Relaxed structures: PbCd4S3Se2

In PbCd4S3Se2, one Cd atom in 12 (next to 3 S and 3 Se) was replaced by Mn or Zn. All runs used one cell of 30 atoms, in which the atoms and the lattice relaxed.

PbCd4S3Se2 (C2/m), relaxed in HSE06:
{"group": "C2/m", "cell": {"a": 13.253, "b": 3.982, "c": 9.805, "beta": 119.27}, "sites": [["Cd", "4i", 0.0897, 0.5, 0.898], ["Cd", "4i", 0.195, 0, 0.2937], ["Pb", "2c", 0, 0, 0.5], ["S", "2a", 0, 0, 0], ["S", "4i", 0.105, 0.5, 0.3861], ["Se", "4i", 0.2096, 0, 0.8125]]}

PbCd4S3Se2 (C2/m), relaxed in PBEsol:
{"group": "C2/m", "cell": {"a": 13.107, "b": 3.945, "c": 9.683, "beta": 119.39}, "sites": [["Cd", "4i", 0.0884, 0.5, 0.896], ["Cd", "4i", 0.1972, 0, 0.2953], ["Pb", "2c", 0, 0, 0.5], ["S", "2a", 0, 0, 0], ["S", "4i", 0.107, 0.5, 0.3885], ["Se", "4i", 0.2095, 0, 0.814]]}

Mn substituting for Cd (next to 3 S and 3 Se) in PbCd4S3Se2 (C2/m), 1 in 12, spin-polarized, relaxed in HSE06:
30
Lattice="6.6071 -5.9577 0.0089 6.6071 5.9577 0.0089 -4.7938 0 8.5391" pbc="T T T"
S 6.568 -1.942 0.021
S -0.001 0 0.024
S 6.568 1.942 0.021
Cd 4.925 -3.963 0.886
Mn 5.002 0 0.852
Cd 4.925 3.963 0.886
Se 2.973 -1.962 1.58
Se 9.54 0 1.645
Se 2.973 1.962 1.58
Cd 7.784 -1.998 2.507
Cd 1.189 0 2.528
Cd 7.784 1.998 2.507
S 6.077 0 3.215
S 6.16 -3.97 3.313
S 6.16 3.97 3.313
Pb 4.218 -1.972 4.258
Pb -2.392 0 4.301
Pb 4.218 1.972 4.258
S 2.278 0 5.231
S 2.262 -3.98 5.264
S 2.262 3.98 5.264
Cd 0.632 -1.979 6.029
Cd 0.632 1.979 6.029
Cd 7.262 0 6.079
Se 5.466 -1.975 6.953
Se -1.101 0 6.991
Se 5.466 1.975 6.953
Cd 3.481 -3.964 7.68
Cd 3.49 0 7.68
Cd 3.481 3.964 7.68

Mn substituting for Cd (next to 3 S and 3 Se) in PbCd4S3Se2 (C2/m), 1 in 12, spin-polarized, relaxed in PBEsol:
30
Lattice="6.5271 -5.8972 0.0011 6.5271 5.8972 0.0011 -4.7456 0 8.4148" pbc="T T T"
S 6.471 -1.904 0.031
S -0.002 0 0.011
S 6.471 1.904 0.031
Mn 4.969 0 0.848
Cd 4.87 -3.928 0.883
Cd 4.87 3.928 0.883
Se 2.964 -1.918 1.527
Se 2.964 1.918 1.527
Se 9.44 0 1.607
Cd 7.722 -1.989 2.477
Cd 1.19 0 2.488
Cd 7.722 1.989 2.477
S 6.003 0 3.143
S 6.1 -3.935 3.279
S 6.1 3.935 3.279
Pb 4.159 -1.952 4.184
Pb 4.159 1.952 4.184
Pb -2.357 0 4.264
S 2.24 0 5.139
S 2.208 -3.936 5.151
S 2.208 3.936 5.151
Cd 0.589 -1.954 5.921
Cd 7.127 0 5.929
Cd 0.589 1.954 5.921
Se 5.382 -1.957 6.853
Se -1.086 0 6.941
Se 5.382 1.957 6.853
Cd 3.406 -3.913 7.546
Cd 3.406 3.913 7.546
Cd 3.429 0 7.555

Mn substituting for Cd (next to 3 S and 3 Se) in PbCd4S3Se2 (C2/m), 1 in 12, spin-polarized, relaxed in r2SCAN:
30
Lattice="6.6057 -5.9557 0.0038 6.6057 5.9557 0.0038 -4.7993 0 8.5334" pbc="T T T"
S 6.562 -1.935 0.022
S -0.001 0 0.016
S 6.562 1.935 0.022
Mn 5.007 0 0.846
Cd 4.924 -3.963 0.883
Cd 4.924 3.963 0.883
Se 2.981 -1.956 1.573
Se 9.548 0 1.637
Se 2.981 1.956 1.573
Cd 7.795 -1.999 2.509
Cd 1.196 0 2.526
Cd 7.795 1.999 2.509
S 6.076 0 3.202
S 6.161 -3.971 3.312
S 6.161 3.971 3.312
Pb 4.213 -1.973 4.248
Pb 4.213 1.973 4.248
Pb -2.39 0 4.304
S 2.249 -3.978 5.244
S 2.27 0 5.218
S 2.249 3.978 5.244
Cd 0.618 -1.977 6.018
Cd 7.237 0 6.047
Cd 0.618 1.977 6.018
Se 5.452 -1.976 6.943
Se 5.452 1.976 6.943
Se -1.106 0 6.999
Cd 3.469 -3.96 7.669
Cd 3.483 0 7.67
Cd 3.469 3.96 7.669

Zn substituting for Cd (next to 3 S and 3 Se) in PbCd4S3Se2 (C2/m), 1 in 12, relaxed in HSE06:
30
Lattice="6.6366 -5.9752 -0.0154 6.6366 5.9752 -0.0154 -4.8464 0 8.5308" pbc="T T T"
S -0.011 0 0.114
Zn 5.32 0 0.632
Cd 4.92 -3.95 0.88
Cd 4.92 3.95 0.88
Se 2.859 -2.085 1.61
Se 9.614 0 1.64
Se 2.859 2.085 1.61
Cd 7.777 -1.983 2.471
Cd 7.777 1.983 2.471
Cd 1.216 0 2.557
S 6.003 0 2.959
S 6.14 -3.974 3.337
S 6.14 3.974 3.337
Pb 4.209 -1.979 4.197
Pb 4.209 1.979 4.197
Pb -2.421 0 4.303
S 2.233 0 5.184
S 2.26 -4.013 5.275
S 2.26 4.013 5.275
Cd 0.609 -1.993 5.977
Cd 0.609 1.993 5.977
Cd 7.33 0 6.171
Se 5.469 -1.955 6.896
Se 5.469 1.955 6.896
Se -1.103 0 7.121
Cd 3.509 -4.018 7.643
Cd 3.527 0 7.613
Cd 3.509 4.018 7.643
S 1.746 -1.955 8.465
S 1.746 1.955 8.465

Zn substituting for Cd (next to 3 S and 3 Se) in PbCd4S3Se2 (C2/m), 1 in 12, relaxed in PBEsol:
30
Lattice="6.5501 -5.9096 -0.0129 6.5501 5.9096 -0.0129 -4.7804 0 8.4093" pbc="T T T"
S -0.01 0 0.072
Zn 5.178 0 0.699
Cd 4.873 -3.915 0.88
Cd 4.873 3.915 0.88
Se 2.871 -2.018 1.549
Se 2.871 2.018 1.549
Se 9.498 0 1.611
Cd 7.719 -1.977 2.458
Cd 1.21 0 2.509
Cd 7.719 1.977 2.458
S 5.961 0 2.984
S 6.087 -3.942 3.292
S 6.087 3.942 3.292
Pb 4.16 -1.953 4.145
Pb 4.16 1.953 4.145
Pb -2.374 0 4.262
S 2.217 0 5.109
S 2.205 -3.959 5.161
S 2.205 3.959 5.161
Cd 0.584 -1.962 5.902
Cd 0.584 1.962 5.902
Cd 7.185 0 6.01
Se 5.384 -1.944 6.813
Se 5.384 1.944 6.813
Se -1.086 0 7.014
Cd 3.432 -3.957 7.518
Cd 3.455 0 7.52
Cd 3.432 3.957 7.518
S 1.722 -1.923 8.379
S 1.722 1.923 8.379

Zn substituting for Cd (next to 3 S and 3 Se) in PbCd4S3Se2 (C2/m), 1 in 12, relaxed in r2SCAN:
30
Lattice="6.6354 -5.9717 -0.0207 6.6354 5.9717 -0.0207 -4.8525 0 8.5234" pbc="T T T"
S -0.012 0 0.091
Zn 5.324 0 0.636
Cd 4.92 -3.949 0.876
Cd 4.92 3.949 0.876
Se 2.87 -2.07 1.599
Se 9.617 0 1.629
Se 2.87 2.07 1.599
Cd 7.793 -1.986 2.48
Cd 1.212 0 2.545
Cd 7.793 1.986 2.48
S 6.011 0 2.965
S 6.143 -3.976 3.327
S 6.143 3.976 3.327
Pb 4.205 -1.974 4.187
Pb 4.205 1.974 4.187
Pb -2.417 0 4.307
S 2.241 -4.008 5.248
S 2.233 0 5.176
S 2.241 4.008 5.248
Cd 0.596 -1.989 5.972
Cd 0.596 1.989 5.972
Cd 7.296 0 6.123
Se 5.453 -1.962 6.885
Se 5.453 1.962 6.885
Se -1.105 0 7.114
Cd 3.492 -4.012 7.629
Cd 3.517 0 7.606
Cd 3.492 4.012 7.629
S 1.739 -1.95 8.466
S 1.739 1.95 8.466
